Relaxed structures: EuS

The amount of Sb in EuS was varied, by putting it in place of one S atom in cells of 32, 16 and 8 atoms. In each cell the atoms and the lattice relaxed.

EuS (Fm-3m), spin-polarized, relaxed in LAK (VASP):
{"group": "Fm-3m", "cell": {"a": 5.949}, "sites": [["Eu", "4a", 0, 0, 0], ["S", "4b", 0, 0, 0.5]]}

Sb substituting for S in EuS (Fm-3m), 6.25% Sb, spin-polarized, relaxed in PBE (VASP):
{"group": "Im-3m", "cell": {"a": 11.774}, "sites": [["Eu", "8c", 0.25, 0.25, 0.25], ["Eu", "12d", 0, 0.25, 0.5], ["Eu", "12e", 0, 0, 0.2586], ["S", "6b", 0, 0, 0.5], ["S", "24h", 0, 0.2519, 0.2519], ["Sb", "2a", 0, 0, 0]]}

Sb substituting for S in EuS (Fm-3m), 12.5% Sb, spin-polarized, relaxed in PBE (VASP):
{"group": "Fm-3m", "cell": {"a": 11.865}, "sites": [["Eu", "8c", 0.25, 0.25, 0.25], ["Eu", "24e", 0, 0, 0.2567], ["S", "4b", 0, 0, 0.5], ["S", "24d", 0, 0.25, 0.25], ["Sb", "4a", 0, 0, 0]]}

Sb substituting for S in EuS (Fm-3m), 25% Sb, spin-polarized, relaxed in PBE (VASP):
{"group": "Pm-3m", "cell": {"a": 6.042}, "sites": [["Eu", "1a", 0, 0, 0], ["Eu", "3c", 0, 0.5, 0.5], ["S", "3d", 0, 0, 0.5], ["Sb", "1b", 0.5, 0.5, 0.5]]}
